Relaxed structures: EuCu3Mn4O12

In EuCu3Mn4O12, one Mn atom in 8 was replaced by V, Ga or Bi. All runs used one cell of 40 atoms, in which the atoms and the lattice relaxed.

EuCu3Mn4O12 (Im-3), spin-polarized, not the ground state, relaxed in r2SCAN (doubtful):
{"group": "Im-3", "cell": {"a": 7.276}, "sites": [["Cu", "6b", 0, 0, 0.5], ["Eu", "2a", 0, 0, 0], ["Mn", "8c", 0.25, 0.25, 0.25], ["O", "24g", 0, 0.3019, 0.18]]}

V substituting for Mn in EuCu3Mn4O12 (Im-3), 1 in 8, spin-polarized, not the ground state, relaxed in PBEsol:
{"group": "R-3", "cell": {"a": 10.166, "c": 12.486}, "sites": [["Cu", "18f", 0.0008, 0.4994, 0.7491], ["Eu", "6c", 0, 0, 0.2481], ["Mn", "3a", 0, 0, 0], ["Mn", "9d", 0, 0.5, 0.5], ["Mn", "9e", 0, 0.5, 0], ["O", "18f", 0.0196, 0.1603, 0.9105], ["O", "18f", 0.021, 0.1608, 0.4108], ["O", "18f", 0.0405, 0.2599, 0.7096], ["O", "18f", 0.0407, 0.2615, 0.2094], ["V", "3b", 0, 0, 0.5]]}

V substituting for Mn in EuCu3Mn4O12 (Im-3), 1 in 8, spin-polarized, not the ground state, relaxed in r2SCAN (doubtful):
{"group": "R-3", "cell": {"a": 10.266, "c": 12.64}, "sites": [["Cu", "18f", 0.0004, 0.4981, 0.7488], ["Eu", "6c", 0, 0, 0.248], ["Mn", "3a", 0, 0, 0], ["Mn", "9d", 0, 0.5, 0.5], ["Mn", "9e", 0, 0.5, 0], ["O", "18f", 0.0201, 0.1612, 0.9111], ["O", "18f", 0.0226, 0.1626, 0.4108], ["O", "18f", 0.0403, 0.2592, 0.7097], ["O", "18f", 0.0408, 0.2607, 0.2095], ["V", "3b", 0, 0, 0.5]]}

Ga substituting for Mn in EuCu3Mn4O12 (Im-3), 1 in 8, spin-polarized, not the ground state, relaxed in PBEsol:
{"group": "R-3", "cell": {"a": 10.179, "c": 12.478}, "sites": [["Cu", "18f", 0.0003, 0.4997, 0.7493], ["Eu", "6c", 0, 0, 0.2504], ["Ga", "3b", 0, 0, 0.5], ["Mn", "3a", 0, 0, 0], ["Mn", "9d", 0, 0.5, 0.5], ["Mn", "9e", 0, 0.5, 0], ["O", "18f", 0.019, 0.1602, 0.9105], ["O", "18f", 0.0207, 0.1656, 0.4078], ["O", "18f", 0.0402, 0.2608, 0.2086], ["O", "18f", 0.0411, 0.2598, 0.7097]]}

Ga substituting for Mn in EuCu3Mn4O12 (Im-3), 1 in 8, spin-polarized, not the ground state, relaxed in r2SCAN (doubtful):
{"group": "R-3", "cell": {"a": 10.276, "c": 12.614}, "sites": [["Cu", "18f", 0.0004, 0.5017, 0.2505], ["Eu", "6c", 0, 0, 0.2511], ["Ga", "3b", 0, 0, 0.5], ["Mn", "3a", 0, 0, 0], ["Mn", "9d", 0, 0.5, 0.5], ["Mn", "9e", 0, 0.5, 0], ["O", "18f", 0.0194, 0.1611, 0.9111], ["O", "18f", 0.0218, 0.1655, 0.409], ["O", "18f", 0.0402, 0.26, 0.209], ["O", "18f", 0.0408, 0.2593, 0.7096]]}

Bi substituting for Mn in EuCu3Mn4O12 (Im-3), 1 in 8, spin-polarized, not the ground state, relaxed in PBEsol:
{"group": "R-3", "cell": {"a": 10.321, "c": 12.74}, "sites": [["Bi", "3b", 0, 0, 0.5], ["Cu", "18f", 0.009, 0.5043, 0.7447], ["Eu", "6c", 0, 0, 0.2424], ["Mn", "3a", 0, 0, 0], ["Mn", "9d", 0, 0.5, 0.5], ["Mn", "9e", 0, 0.5, 0], ["O", "18f", 0.0137, 0.174, 0.3979], ["O", "18f", 0.0227, 0.1608, 0.9117], ["O", "18f", 0.0403, 0.257, 0.7111], ["O", "18f", 0.0418, 0.2623, 0.2061]]}

Bi substituting for Mn in EuCu3Mn4O12 (Im-3), 1 in 8, spin-polarized, not the ground state, relaxed in r2SCAN (doubtful):
{"group": "R-3", "cell": {"a": 10.429, "c": 12.842}, "sites": [["Bi", "3b", 0, 0, 0.5], ["Cu", "18f", 0.0091, 0.5028, 0.7449], ["Eu", "6c", 0, 0, 0.2422], ["Mn", "3a", 0, 0, 0], ["Mn", "9d", 0, 0.5, 0.5], ["Mn", "9e", 0, 0.5, 0], ["O", "18f", 0.0149, 0.1733, 0.4013], ["O", "18f", 0.0221, 0.1619, 0.912], ["O", "18f", 0.0407, 0.2586, 0.7099], ["O", "18f", 0.0423, 0.2607, 0.2065]]}
